Relaxed structures: C7H5Br2NO2

Hydrostatic pressure was applied to C7H5Br2NO2. The atoms and the lattice relaxed at each pressure.

C7H5Br2NO2 (P-1), relaxed in r2SCAN+D3(BJ)-ATM:
{"group": "P-1", "cell": {"a": 4.31, "b": 8.702, "c": 11.754, "alpha": 74.38, "beta": 80.73, "gamma": 79.14}, "sites": [["Br", "2i", 0.1182, 0.717, 0.0947], ["Br", "2i", 0.3826, 0.0349, 0.1829], ["C", "2i", 0.217, 0.6376, 0.5596], ["C", "2i", 0.2836, 0.3751, 0.1542], ["C", "2i", 0.3102, 0.5156, 0.1841], ["C", "2i", 0.3931, 0.6366, 0.6547], ["C", "2i", 0.4168, 0.2279, 0.2218], ["C", "2i", 0.4241, 0.7812, 0.6817], ["C", "2i", 0.4705, 0.5118, 0.2777], ["H", "2i", 0.1597, 0.3786, 0.0803], ["H", "2i", 0.1698, 0.1362, 0.6249], ["H", "2i", 0.193, 0.5222, 0.5452], ["H", "2i", 0.1985, 0.9049, 0.5528], ["H", "2i", 0.4937, 0.6222, 0.2991], ["N", "2i", 0.0872, 0.7716, 0.4961], ["O", "2i", 0.0779, 0.247, 0.589], ["O", "2i", 0.3045, 0.9251, 0.616]]}

C7H5Br2NO2 (P-1), at 1 GPa, relaxed in r2SCAN+D3(BJ):
{"group": "P-1", "cell": {"a": 4.149, "b": 8.573, "c": 11.462, "alpha": 74.6, "beta": 79.83, "gamma": 79.31}, "sites": [["Br", "2i", 0.1091, 0.7259, 0.0921], ["Br", "2i", 0.3749, 0.0357, 0.1767], ["C", "2i", 0.2171, 0.6363, 0.5563], ["C", "2i", 0.2806, 0.3803, 0.1484], ["C", "2i", 0.3076, 0.522, 0.1807], ["C", "2i", 0.3952, 0.6337, 0.6542], ["C", "2i", 0.4126, 0.2308, 0.2172], ["C", "2i", 0.429, 0.7794, 0.6831], ["C", "2i", 0.4693, 0.5171, 0.2773], ["H", "2i", 0.1552, 0.3847, 0.0724], ["H", "2i", 0.1751, 0.1332, 0.6314], ["H", "2i", 0.19, 0.5198, 0.5413], ["H", "2i", 0.2059, 0.906, 0.5501], ["H", "2i", 0.4941, 0.6283, 0.3003], ["N", "2i", 0.0884, 0.7725, 0.4915], ["O", "2i", 0.0813, 0.2457, 0.5957], ["O", "2i", 0.3128, 0.9254, 0.6158]]}

C7H5Br2NO2 (P-1), at 1 GPa, relaxed in rVV10:
{"group": "P-1", "cell": {"a": 4.123, "b": 8.555, "c": 11.579, "alpha": 74.64, "beta": 80.12, "gamma": 79.78}, "sites": [["Br", "2i", 0.1051, 0.73, 0.0891], ["Br", "2i", 0.3685, 0.033, 0.1729], ["C", "2i", 0.2212, 0.6351, 0.5576], ["C", "2i", 0.2806, 0.3811, 0.145], ["C", "2i", 0.3078, 0.5235, 0.1777], ["C", "2i", 0.3971, 0.6332, 0.6564], ["C", "2i", 0.4103, 0.2304, 0.2141], ["C", "2i", 0.433, 0.7798, 0.6856], ["C", "2i", 0.4688, 0.5187, 0.2747], ["H", "2i", 0.1559, 0.3854, 0.0684], ["H", "2i", 0.1709, 0.1346, 0.6331], ["H", "2i", 0.1942, 0.5172, 0.543], ["H", "2i", 0.2141, 0.9096, 0.5505], ["H", "2i", 0.493, 0.6307, 0.2981], ["N", "2i", 0.0939, 0.7721, 0.4918], ["O", "2i", 0.0739, 0.2483, 0.5975], ["O", "2i", 0.32, 0.9282, 0.6174]]}

C7H5Br2NO2 (P-1), at 1 GPa, relaxed in r2SCAN+D3(BJ)-ATM:
{"group": "P-1", "cell": {"a": 4.17, "b": 8.586, "c": 11.483, "alpha": 74.56, "beta": 79.88, "gamma": 79.26}, "sites": [["Br", "2i", 0.1095, 0.7252, 0.0922], ["Br", "2i", 0.3755, 0.0359, 0.1771], ["C", "2i", 0.2169, 0.6363, 0.5569], ["C", "2i", 0.2806, 0.38, 0.1488], ["C", "2i", 0.3076, 0.5215, 0.1809], ["C", "2i", 0.395, 0.6338, 0.6545], ["C", "2i", 0.4129, 0.2307, 0.2175], ["C", "2i", 0.4285, 0.7794, 0.6831], ["C", "2i", 0.4693, 0.5168, 0.2771], ["H", "2i", 0.1554, 0.3843, 0.073], ["H", "2i", 0.1748, 0.1335, 0.6304], ["H", "2i", 0.1902, 0.5198, 0.542], ["H", "2i", 0.2049, 0.9057, 0.5506], ["H", "2i", 0.4939, 0.6279, 0.2999], ["N", "2i", 0.088, 0.7723, 0.4923], ["O", "2i", 0.0813, 0.2459, 0.5947], ["O", "2i", 0.3118, 0.9253, 0.616]]}

C7H5Br2NO2 (P-1), at 1 GPa, relaxed in HSE06+D3(BJ):
{"group": "P-1", "cell": {"a": 4.169, "b": 8.539, "c": 11.547, "alpha": 74.59, "beta": 80.53, "gamma": 79.37}, "sites": [["Br", "2i", 0.1104, 0.7253, 0.09], ["Br", "2i", 0.3793, 0.0352, 0.1755], ["C", "2i", 0.2172, 0.6348, 0.5591], ["C", "2i", 0.2828, 0.3796, 0.1472], ["C", "2i", 0.3084, 0.5221, 0.1784], ["C", "2i", 0.3939, 0.6333, 0.6572], ["C", "2i", 0.4156, 0.2298, 0.2156], ["C", "2i", 0.4263, 0.7796, 0.6852], ["C", "2i", 0.4707, 0.5173, 0.2743], ["H", "2i", 0.1577, 0.3832, 0.0715], ["H", "2i", 0.1684, 0.1342, 0.6291], ["H", "2i", 0.1907, 0.5174, 0.5449], ["H", "2i", 0.2051, 0.905, 0.5527], ["H", "2i", 0.4941, 0.6291, 0.2971], ["N", "2i", 0.091, 0.7703, 0.4938], ["O", "2i", 0.0735, 0.2465, 0.5934], ["O", "2i", 0.3094, 0.9252, 0.618]]}

C7H5Br2NO2 (P-1), at 2 GPa, relaxed in r2SCAN+D3(BJ):
{"group": "P-1", "cell": {"a": 4.058, "b": 8.497, "c": 11.297, "alpha": 101.5, "beta": 100.03, "gamma": 100.64}, "sites": [["Br", "2i", 0.1931, 0.2688, 0.0903], ["Br", "2i", 0.4559, 0.0358, 0.8257], ["C", "2i", 0.0505, 0.3681, 0.6542], ["C", "2i", 0.1154, 0.2217, 0.6838], ["C", "2i", 0.2283, 0.6353, 0.4452], ["C", "2i", 0.2548, 0.5204, 0.7234], ["C", "2i", 0.3752, 0.2323, 0.7851], ["C", "2i", 0.4238, 0.6166, 0.1453], ["C", "2i", 0.4845, 0.4743, 0.1786], ["H", "2i", 0.186, 0.1312, 0.3656], ["H", "2i", 0.2055, 0.6323, 0.6998], ["H", "2i", 0.2201, 0.6119, 0.0682], ["H", "2i", 0.2419, 0.9066, 0.4516], ["H", "2i", 0.2721, 0.518, 0.4602], ["N", "2i", 0.422, 0.773, 0.5107], ["O", "2i", 0.0671, 0.9256, 0.3846], ["O", "2i", 0.3171, 0.2449, 0.401]]}

C7H5Br2NO2 (P-1), at 2 GPa, relaxed in rVV10:
{"group": "P-1", "cell": {"a": 4.051, "b": 8.494, "c": 11.403, "alpha": 101.69, "beta": 100.03, "gamma": 100.23}, "sites": [["Br", "2i", 0.1864, 0.2653, 0.088], ["Br", "2i", 0.4643, 0.0334, 0.8288], ["C", "2i", 0.0533, 0.3687, 0.6561], ["C", "2i", 0.1204, 0.2216, 0.6859], ["C", "2i", 0.2242, 0.6341, 0.4439], ["C", "2i", 0.2571, 0.5218, 0.7255], ["C", "2i", 0.3794, 0.2322, 0.7876], ["C", "2i", 0.4211, 0.6159, 0.1426], ["C", "2i", 0.4822, 0.4729, 0.1762], ["H", "2i", 0.1871, 0.1325, 0.3643], ["H", "2i", 0.2082, 0.6343, 0.7015], ["H", "2i", 0.2175, 0.6112, 0.0651], ["H", "2i", 0.2356, 0.9098, 0.4511], ["H", "2i", 0.2673, 0.5157, 0.4588], ["N", "2i", 0.418, 0.7725, 0.5103], ["O", "2i", 0.0603, 0.928, 0.3831], ["O", "2i", 0.321, 0.2473, 0.3995]]}

C7H5Br2NO2 (P-1), at 2 GPa, relaxed in r2SCAN+D3(BJ)-ATM:
{"group": "P-1", "cell": {"a": 4.075, "b": 8.507, "c": 11.319, "alpha": 101.5, "beta": 100.12, "gamma": 100.66}, "sites": [["Br", "2i", 0.1939, 0.2694, 0.0904], ["Br", "2i", 0.4551, 0.036, 0.8254], ["C", "2i", 0.0505, 0.368, 0.6544], ["C", "2i", 0.115, 0.2217, 0.6838], ["C", "2i", 0.228, 0.6353, 0.4447], ["C", "2i", 0.2548, 0.5201, 0.7235], ["C", "2i", 0.3747, 0.2322, 0.7849], ["C", "2i", 0.4244, 0.6169, 0.1456], ["C", "2i", 0.4848, 0.4746, 0.1788], ["H", "2i", 0.1873, 0.1315, 0.3662], ["H", "2i", 0.2058, 0.6319, 0.7], ["H", "2i", 0.221, 0.6122, 0.0687], ["H", "2i", 0.2422, 0.9064, 0.4512], ["H", "2i", 0.2715, 0.5181, 0.4598], ["N", "2i", 0.4217, 0.7728, 0.5101], ["O", "2i", 0.0677, 0.9255, 0.3844], ["O", "2i", 0.318, 0.245, 0.4018]]}

C7H5Br2NO2 (P-1), at 2 GPa, relaxed in HSE06+D3(BJ):
{"group": "P-1", "cell": {"a": 4.078, "b": 8.451, "c": 11.38, "alpha": 74.51, "beta": 79.86, "gamma": 79.47}, "sites": [["Br", "2i", 0.1031, 0.7313, 0.0884], ["Br", "2i", 0.3733, 0.0348, 0.1735], ["C", "2i", 0.2174, 0.6335, 0.5576], ["C", "2i", 0.2798, 0.3827, 0.1442], ["C", "2i", 0.3058, 0.5263, 0.1763], ["C", "2i", 0.3953, 0.6312, 0.6572], ["C", "2i", 0.4122, 0.2313, 0.2136], ["C", "2i", 0.4294, 0.7785, 0.6858], ["C", "2i", 0.4692, 0.521, 0.2737], ["H", "2i", 0.1529, 0.3867, 0.0677], ["H", "2i", 0.1729, 0.1323, 0.632], ["H", "2i", 0.1897, 0.5151, 0.5433], ["H", "2i", 0.2089, 0.9058, 0.5509], ["H", "2i", 0.4936, 0.6338, 0.2969], ["N", "2i", 0.0914, 0.7706, 0.4915], ["O", "2i", 0.0763, 0.246, 0.5966], ["O", "2i", 0.3142, 0.9256, 0.6174]]}

C7H5Br2NO2 (P-1), at 3 GPa, relaxed in r2SCAN+D3(BJ):
{"group": "P-1", "cell": {"a": 3.966, "b": 8.447, "c": 11.207, "alpha": 101.53, "beta": 99.57, "gamma": 100.48}, "sites": [["Br", "2i", 0.1896, 0.2659, 0.0891], ["Br", "2i", 0.461, 0.0357, 0.8277], ["C", "2i", 0.0505, 0.3688, 0.6537], ["C", "2i", 0.1176, 0.2221, 0.6841], ["C", "2i", 0.2302, 0.6355, 0.4471], ["C", "2i", 0.2541, 0.522, 0.7234], ["C", "2i", 0.3778, 0.2331, 0.787], ["C", "2i", 0.422, 0.6149, 0.1428], ["C", "2i", 0.4838, 0.4722, 0.1772], ["H", "2i", 0.18, 0.1293, 0.3623], ["H", "2i", 0.2031, 0.6341, 0.6992], ["H", "2i", 0.2168, 0.6098, 0.0647], ["H", "2i", 0.2399, 0.9073, 0.4532], ["H", "2i", 0.2756, 0.5178, 0.4626], ["N", "2i", 0.4236, 0.774, 0.5132], ["O", "2i", 0.0635, 0.9259, 0.3851], ["O", "2i", 0.3127, 0.2436, 0.3973]]}

C7H5Br2NO2 (P-1), at 3 GPa, relaxed in r2SCAN+D3(BJ)-ATM:
{"group": "P-1", "cell": {"a": 3.986, "b": 8.454, "c": 11.216, "alpha": 101.53, "beta": 99.64, "gamma": 100.55}, "sites": [["Br", "2i", 0.1896, 0.266, 0.0892], ["Br", "2i", 0.4604, 0.0359, 0.8273], ["C", "2i", 0.0507, 0.3689, 0.654], ["C", "2i", 0.1174, 0.2223, 0.6841], ["C", "2i", 0.2297, 0.6352, 0.4465], ["C", "2i", 0.2545, 0.5221, 0.7237], ["C", "2i", 0.3777, 0.2332, 0.7867], ["C", "2i", 0.4219, 0.6149, 0.1431], ["C", "2i", 0.4836, 0.4722, 0.1772], ["H", "2i", 0.1812, 0.1296, 0.3632], ["H", "2i", 0.2038, 0.6342, 0.6996], ["H", "2i", 0.217, 0.6099, 0.0653], ["H", "2i", 0.2401, 0.9071, 0.4528], ["H", "2i", 0.2747, 0.5175, 0.4618], ["N", "2i", 0.4231, 0.7736, 0.5126], ["O", "2i", 0.0639, 0.9258, 0.3849], ["O", "2i", 0.3135, 0.2439, 0.3983]]}

C7H5Br2NO2 (P-1), at 3 GPa, relaxed in HSE06+D3(BJ):
{"group": "P-1", "cell": {"a": 3.968, "b": 8.403, "c": 11.307, "alpha": 101.51, "beta": 99.98, "gamma": 100.42}, "sites": [["Br", "2i", 0.1895, 0.2654, 0.0872], ["Br", "2i", 0.4591, 0.0353, 0.8286], ["C", "2i", 0.0515, 0.3697, 0.6564], ["C", "2i", 0.1172, 0.2222, 0.6859], ["C", "2i", 0.2279, 0.6337, 0.4449], ["C", "2i", 0.2545, 0.5229, 0.7262], ["C", "2i", 0.3768, 0.2325, 0.7883], ["C", "2i", 0.4229, 0.6151, 0.1417], ["C", "2i", 0.4829, 0.4713, 0.1749], ["H", "2i", 0.1883, 0.1299, 0.3642], ["H", "2i", 0.2043, 0.6357, 0.7023], ["H", "2i", 0.2179, 0.6107, 0.0639], ["H", "2i", 0.2374, 0.9065, 0.4511], ["H", "2i", 0.2717, 0.515, 0.4596], ["N", "2i", 0.4191, 0.7716, 0.5116], ["O", "2i", 0.0639, 0.9256, 0.3833], ["O", "2i", 0.322, 0.2443, 0.3988]]}
